Relaxed structures: In3GaTeSe3

One point defect at a time was put into In3GaTeSe3: In-on-Ga antisite; Ga interstitial; Se interstitial. The perfect cell has 32 atoms. Its lattice was held, and the atoms relaxed.

In3GaTeSe3 (P3m1), relaxed in PBE+D3(BJ):
{"group": "P3m1", "cell": {"a": 4.045, "c": 16.735}, "sites": [["Ga", "1b", "1/3", "2/3", 0.3254], ["In", "1a", 0, 0, 0.6694], ["In", "1a", 0, 0, 0.836], ["In", "1b", "1/3", "2/3", 0.1692], ["Se", "1a", 0, 0, 0.0929], ["Se", "1b", "1/3", "2/3", 0.5926], ["Se", "1b", "1/3", "2/3", 0.912], ["Te", "1a", 0, 0, 0.4026]]}

A neutral In-on-Ga antisite in In3GaTeSe3 (P3m1), 32-atom cell, relaxed in PBE+D3(BJ):
{"group": "P3m1", "cell": {"a": 8.09, "c": 16.735}, "sites": [["Ga", "3d", 0.5022, 0.0044, 0.6731], ["In", "1a", 0, 0, 0.6796], ["In", "1a", 0, 0, 0.8434], ["In", "1b", "1/3", "2/3", 0.164], ["In", "1b", "1/3", "2/3", 0.3301], ["In", "3d", 0.3333, 0.1666, 0.3302], ["In", "3d", 0.3337, 0.1668, 0.1637], ["In", "3d", 0.5012, 0.0024, 0.8297], ["Se", "1a", 0, 0, 0.088], ["Se", "1a", 0, 0, 0.407], ["Se", "1b", "1/3", "2/3", 0.9045], ["Se", "3d", 0.0004, 0.5002, 0.4068], ["Se", "3d", 0.0005, 0.5003, 0.0879], ["Se", "3d", 0.3414, 0.1707, 0.9108], ["Te", "1b", "1/3", "2/3", 0.5989], ["Te", "3d", 0.3427, 0.1714, 0.5925]]}

A neutral Ga interstitial in In3GaTeSe3 (P3m1), 32-atom cell, relaxed in PBE+D3(BJ):
{"group": "P3m1", "cell": {"a": 8.09, "c": 16.735}, "sites": [["Ga", "1b", "1/3", "2/3", 0.4965], ["Ga", "1c", "2/3", "1/3", 0.6862], ["Ga", "3d", 0.1637, 0.3275, 0.6777], ["In", "1a", 0, 0, 0.1557], ["In", "1a", 0, 0, 0.3227], ["In", "1c", "2/3", "1/3", 0.8424], ["In", "3d", 0.1654, 0.3309, 0.8344], ["In", "3d", 0.5013, 0.0027, 0.1596], ["In", "3d", 0.5042, 0.0084, 0.3265], ["Se", "1a", 0, 0, 0.9123], ["Se", "1c", "2/3", "1/3", 0.0821], ["Se", "1c", "2/3", "1/3", 0.4095], ["Se", "3d", 0.0048, 0.5024, 0.9121], ["Se", "3d", 0.166, 0.3321, 0.4031], ["Se", "3d", 0.1679, 0.3358, 0.0836], ["Te", "1a", 0, 0, 0.5955], ["Te", "3d", 0.5034, 0.0068, 0.6029]]}

A neutral Se interstitial in In3GaTeSe3 (P3m1), 32-atom cell, relaxed in PBE+D3(BJ):
33
Lattice="8.09 0 0 -4.045 7.0061 0 0 0 16.7347" pbc="T T T"
Se 2.057 1.213 1.379
Se 6.129 1.23 1.418
Se 0.035 4.717 1.435
Se 4.108 4.732 1.418
In 0.071 2.379 2.692
In 4.074 2.378 2.658
In -1.971 5.916 2.692
In 2.07 5.892 2.652
In 4.081 2.382 5.44
In 2.085 5.9 5.426
In 0.057 2.326 5.466
In -2.025 5.932 5.466
Se 6.096 1.219 6.732
Se 0.025 4.711 6.67
Se 4.081 4.708 6.732
Se 2.088 1.231 6.801
Te 1.526 5.577 9.162
Te -0.152 2.113 9.927
Te -2.313 5.857 9.927
Te 3.989 2.329 10.125
Ga -0.207 4.577 10.927
Ga 1.922 1.136 11.317
Ga 6.058 1.511 11.642
Ga 4.316 4.529 11.642
Se 2.299 6.024 11.584
In 0.014 4.705 13.628
In 2.024 1.194 13.942
In 6.126 1.364 14.24
In 4.222 4.662 14.24
Se 2.015 5.86 15.127
Se 0.156 2.54 15.261
Se -1.79 5.909 15.261
Se 3.968 2.317 15.424
